Relaxed structures: YNbO4

Biaxial strain was applied to YNbO4 in the (001) plane. Positive strain is tensile. Indices refer to the conventional cell of the ordered crystal (P21/c). The atoms and the rest of the lattice relaxed, so that the only stress is the imposed one.

YNbO4 (P21/c), -1.2% biaxial strain in the (001) plane, relaxed in r2SCAN (VASP):
{"group": "P2_1/c", "cell": {"a": 5.765, "b": 4.91, "c": 5.83, "beta": 109.97}, "sites": [["Nb", "2a", 0, 0, 0], ["O", "4e", 0.1213, 0.2165, 0.3131], ["O", "4e", 0.3266, 0.6574, 0.6201], ["Y", "2d", 0.5, 0, 0.5]]}

YNbO4 (P21/c), -1.2% biaxial strain in the (001) plane, relaxed in PBEsol (VASP):
{"group": "P2_1/c", "cell": {"a": 5.74, "b": 4.896, "c": 5.81, "beta": 110.2}, "sites": [["Nb", "2a", 0, 0, 0], ["O", "4e", 0.1206, 0.214, 0.3146], ["O", "4e", 0.3283, 0.657, 0.6204], ["Y", "2d", 0.5, 0, 0.5]]}

YNbO4 (P21/c), +1.2% biaxial strain in the (001) plane, relaxed in r2SCAN (VASP):
{"group": "P2_1/c", "cell": {"a": 5.906, "b": 5.03, "c": 5.744, "beta": 110.66}, "sites": [["Nb", "2a", 0, 0, 0], ["O", "4e", 0.1224, 0.2116, 0.3181], ["O", "4e", 0.3205, 0.66, 0.6162], ["Y", "2d", 0.5, 0, 0.5]]}

YNbO4 (P21/c), +1.2% biaxial strain in the (001) plane, relaxed in PBEsol (VASP):
{"group": "P2_1/c", "cell": {"a": 5.88, "b": 5.015, "c": 5.72, "beta": 110.85}, "sites": [["Nb", "2a", 0, 0, 0], ["O", "4e", 0.1224, 0.2102, 0.3192], ["O", "4e", 0.3215, 0.6605, 0.6166], ["Y", "2d", 0.5, 0, 0.5]]}

YNbO4 (P21/c), +2.4% biaxial strain in the (001) plane, relaxed in r2SCAN (VASP):
{"group": "P2_1/c", "cell": {"a": 5.976, "b": 5.089, "c": 5.705, "beta": 111.04}, "sites": [["Nb", "2a", 0, 0, 0], ["O", "4e", 0.1229, 0.2093, 0.3204], ["O", "4e", 0.3177, 0.6607, 0.6144], ["Y", "2d", 0.5, 0, 0.5]]}

YNbO4 (P21/c), +2.4% biaxial strain in the (001) plane, relaxed in PBEsol (VASP):
{"group": "P2_1/c", "cell": {"a": 5.949, "b": 5.074, "c": 5.68, "beta": 111.22}, "sites": [["Nb", "2a", 0, 0, 0], ["O", "4e", 0.1232, 0.2083, 0.3215], ["O", "4e", 0.3185, 0.6615, 0.6148], ["Y", "2d", 0.5, 0, 0.5]]}

YNbO4 (P21/c), +2.4% biaxial strain in the (001) plane, other dimensions held, relaxed in r2SCAN (VASP):
{"group": "P2_1/c", "cell": {"a": 5.976, "b": 5.089, "c": 5.803, "beta": 110.75}, "sites": [["Nb", "2a", 0, 0, 0], ["O", "4e", 0.1218, 0.2121, 0.3158], ["O", "4e", 0.318, 0.6605, 0.6171], ["Y", "2d", 0.5, 0, 0.5]]}

YNbO4 (P21/c), +2.4% biaxial strain in the (001) plane, other dimensions held, relaxed in PBEsol (VASP):
{"group": "P2_1/c", "cell": {"a": 5.949, "b": 5.074, "c": 5.781, "beta": 110.96}, "sites": [["Nb", "2a", 0, 0, 0], ["O", "4e", 0.122, 0.2111, 0.3167], ["O", "4e", 0.3189, 0.6614, 0.6177], ["Y", "2d", 0.5, 0, 0.5]]}
